Relaxed structures: Co3Pt3Ni2

Films of Co3Pt3Ni2 with (100) faces were cut to different thicknesses. Each has the bulk's composition, and bare surfaces. Indices refer to the conventional cell of the ordered crystal (Immm). On the tetragonal axes of the simpler crystal in which Co and Pt aren't told apart, (100) is of the type {110}. The in-plane lattice was held at the bulk's, and all atoms relaxed.

Co3Pt3Ni2 (Immm), spin-polarized, relaxed in r2SCAN:
{"group": "Immm", "cell": {"a": 3.673, "b": 3.742, "c": 14.803}, "sites": [["Co", "2a", 0, 0, 0], ["Co", "4j", 0, 0.5, 0.1303], ["Ni", "4i", 0, 0, 0.251], ["Pt", "2c", 0, 0, 0.5], ["Pt", "4j", 0, 0.5, 0.3699]]}

The (100) surface of Co3Pt3Ni2 (Immm), 3.6 Å film, spin-polarized, relaxed in PBEsol:
16
Lattice="14.6925 0 0 0 3.7052 0 0 0 14.8138" pbc="T T F"
Pt 0 1.853 6.165
Pt 2.005 0 6.299
Pt 12.687 0 6.299
Ni 3.765 1.853 6.625
Ni 10.927 1.853 6.625
Co 5.578 0 6.857
Co 9.115 0 6.857
Co 7.346 1.853 6.97
Co 0 0 7.844
Co 1.769 1.853 7.957
Co 12.924 1.853 7.957
Ni 3.581 0 8.189
Ni 11.111 0 8.189
Pt 5.341 1.853 8.515
Pt 9.351 1.853 8.515
Pt 7.346 0 8.649

The (100) surface of Co3Pt3Ni2 (Immm), 3.6 Å film, spin-polarized, relaxed in r2SCAN:
16
Lattice="14.8043 0 0 0 3.7414 0 0 0 14.8138" pbc="T T F"
Pt 0 1.871 6.275
Pt 1.993 0 6.374
Pt 12.812 0 6.374
Ni 3.757 1.871 6.614
Ni 11.047 1.871 6.614
Co 5.545 0 6.754
Co 9.259 0 6.754
Co 7.402 1.871 6.85
Co 0 0 7.964
Co 1.857 1.871 8.06
Co 12.948 1.871 8.06
Ni 3.645 0 8.2
Ni 11.16 0 8.2
Pt 5.41 1.871 8.44
Pt 9.395 1.871 8.44
Pt 7.402 0 8.538

The (100) surface of Co3Pt3Ni2 (Immm), 5.4 Å film, spin-polarized, relaxed in PBEsol:
24
Lattice="14.6925 0 0 0 3.7052 0 0 0 16.6276" pbc="T T F"
Pt 1.932 0 6.545
Pt 12.761 0 6.545
Pt 0 1.853 6.537
Co 7.346 1.853 6.532
Co 5.448 0 6.551
Co 9.245 0 6.551
Ni 3.67 1.853 6.613
Ni 11.023 1.853 6.613
Co 0 0 8.314
Ni 3.724 0 8.314
Pt 7.346 0 8.314
Ni 10.969 0 8.314
Co 1.891 1.853 8.314
Pt 5.467 1.853 8.314
Pt 9.226 1.853 8.314
Co 12.802 1.853 8.314
Ni 3.67 1.853 10.015
Ni 11.023 1.853 10.015
Pt 1.932 0 10.083
Co 5.448 0 10.076
Co 9.245 0 10.076
Pt 12.761 0 10.083
Pt 0 1.853 10.09
Co 7.346 1.853 10.095

The (100) surface of Co3Pt3Ni2 (Immm), 5.4 Å film, spin-polarized, relaxed in r2SCAN:
24
Lattice="14.8043 0 0 0 3.7414 0 0 0 16.6276" pbc="T T F"
Pt 1.941 0 6.529
Co 5.446 0 6.533
Co 9.358 0 6.533
Pt 12.863 0 6.529
Pt 0 1.871 6.511
Co 7.402 1.871 6.521
Ni 3.67 1.871 6.617
Ni 11.135 1.871 6.617
Co 0 0 8.314
Ni 3.714 0 8.314
Pt 7.402 0 8.314
Ni 11.09 0 8.314
Co 1.902 1.871 8.314
Pt 5.484 1.871 8.314
Pt 9.321 1.871 8.314
Co 12.902 1.871 8.314
Ni 3.67 1.871 10.011
Ni 11.135 1.871 10.011
Pt 1.941 0 10.099
Co 5.446 0 10.095
Co 9.358 0 10.095
Pt 12.863 0 10.099
Pt 0 1.871 10.116
Co 7.402 1.871 10.107

The (100) surface of Co3Pt3Ni2 (Immm), 7.3 Å film, spin-polarized, relaxed in PBEsol:
32
Lattice="14.6925 0 0 0 3.7052 0 0 0 18.4413" pbc="T T F"
Pt 1.977 0 6.493
Pt 12.715 0 6.493
Pt 0 1.853 6.454
Co 5.483 0 6.61
Co 9.21 0 6.61
Ni 3.728 1.853 6.637
Co 7.346 1.853 6.604
Ni 10.964 1.853 6.637
Co 0 0 8.155
Co 1.888 1.853 8.206
Co 12.804 1.853 8.206
Ni 3.719 0 8.325
Ni 10.973 0 8.325
Pt 7.346 0 8.358
Pt 5.47 1.853 8.374
Pt 9.222 1.853 8.374
Pt 1.876 0 10.068
Pt 12.816 0 10.068
Pt 0 1.853 10.083
Ni 3.627 1.853 10.117
Ni 11.066 1.853 10.117
Co 5.458 0 10.235
Co 9.235 0 10.235
Co 7.346 1.853 10.287
Co 0 0 11.837
Ni 3.618 0 11.804
Ni 11.075 0 11.804
Co 1.863 1.853 11.831
Co 12.829 1.853 11.831
Pt 5.369 1.853 11.948
Pt 9.323 1.853 11.948
Pt 7.346 0 11.987

The (100) surface of Co3Pt3Ni2 (Immm), 7.3 Å film, spin-polarized, relaxed in r2SCAN:
32
Lattice="14.8043 0 0 0 3.7414 0 0 0 18.4413" pbc="T T F"
Pt 0 1.871 6.419
Pt 1.971 0 6.474
Co 5.45 0 6.549
Co 9.354 0 6.549
Pt 12.833 0 6.474
Ni 3.67 1.871 6.611
Co 7.402 1.871 6.55
Ni 11.135 1.871 6.611
Co 0 0 8.189
Co 1.862 1.871 8.234
Co 12.942 1.871 8.234
Ni 3.715 0 8.322
Pt 7.402 0 8.323
Ni 11.089 0 8.322
Pt 5.476 1.871 8.311
Pt 9.328 1.871 8.311
Pt 1.926 0 10.13
Pt 12.878 0 10.13
Pt 0 1.871 10.119
Ni 3.687 1.871 10.119
Ni 11.118 1.871 10.119
Co 5.54 0 10.208
Co 9.264 0 10.208
Co 7.402 1.871 10.253
Ni 3.733 0 11.83
Ni 11.072 0 11.83
Co 0 0 11.891
Co 1.952 1.871 11.893
Co 12.852 1.871 11.893
Pt 7.402 0 12.022
Pt 5.431 1.871 11.967
Pt 9.373 1.871 11.967

The (100) surface of Co3Pt3Ni2 (Immm), 9.1 Å film, spin-polarized, relaxed in PBEsol:
40
Lattice="14.6925 0 0 0 3.7052 0 0 0 20.2551" pbc="T T F"
Pt 1.944 0 6.529
Pt 12.749 0 6.529
Pt 0 1.853 6.496
Co 7.346 1.853 6.544
Co 5.405 0 6.571
Co 9.287 0 6.571
Ni 3.672 1.853 6.63
Ni 11.021 1.853 6.63
Co 0 0 8.24
Ni 3.691 0 8.344
Pt 7.346 0 8.271
Ni 11.002 0 8.344
Co 1.873 1.853 8.275
Pt 5.454 1.853 8.318
Pt 9.238 1.853 8.318
Co 12.82 1.853 8.275
Pt 1.885 0 10.128
Co 5.454 0 10.128
Co 9.238 0 10.128
Pt 12.808 0 10.128
Pt 0 1.853 10.128
Ni 3.643 1.853 10.128
Co 7.346 1.853 10.128
Ni 11.05 1.853 10.128
Ni 3.691 0 11.911
Ni 11.002 0 11.911
Pt 5.454 1.853 11.937
Pt 9.238 1.853 11.937
Co 0 0 12.016
Pt 7.346 0 11.984
Co 1.873 1.853 11.98
Co 12.82 1.853 11.98
Ni 3.672 1.853 13.625
Ni 11.021 1.853 13.625
Pt 1.944 0 13.726
Co 5.405 0 13.685
Co 9.287 0 13.685
Pt 12.749 0 13.726
Co 7.346 1.853 13.711
Pt 0 1.853 13.759

The (100) surface of Co3Pt3Ni2 (Immm), 9.1 Å film, spin-polarized, relaxed in r2SCAN:
40
Lattice="14.8043 0 0 0 3.7414 0 0 0 20.2551" pbc="T T F"
Pt 0 1.871 6.444
Pt 1.963 0 6.475
Co 5.416 0 6.501
Co 9.388 0 6.501
Pt 12.841 0 6.475
Co 7.402 1.871 6.49
Ni 3.652 1.871 6.605
Ni 11.152 1.871 6.605
Co 0 0 8.217
Co 1.872 1.871 8.248
Co 12.932 1.871 8.248
Ni 3.709 0 8.329
Pt 7.402 0 8.258
Ni 11.096 0 8.329
Pt 5.476 1.871 8.284
Pt 9.329 1.871 8.284
Pt 1.92 0 10.128
Co 5.529 0 10.128
Co 9.276 0 10.128
Pt 12.884 0 10.128
Pt 0 1.871 10.128
Ni 3.684 1.871 10.128
Co 7.402 1.871 10.128
Ni 11.12 1.871 10.128
Ni 3.709 0 11.926
Ni 11.096 0 11.926
Co 0 0 12.038
Pt 7.402 0 11.997
Co 1.872 1.871 12.007
Pt 5.476 1.871 11.971
Pt 9.329 1.871 11.971
Co 12.932 1.871 12.007
Ni 3.652 1.871 13.65
Ni 11.152 1.871 13.65
Pt 1.963 0 13.78
Co 5.416 0 13.754
Co 9.388 0 13.754
Pt 12.841 0 13.78
Pt 0 1.871 13.811
Co 7.402 1.871 13.766
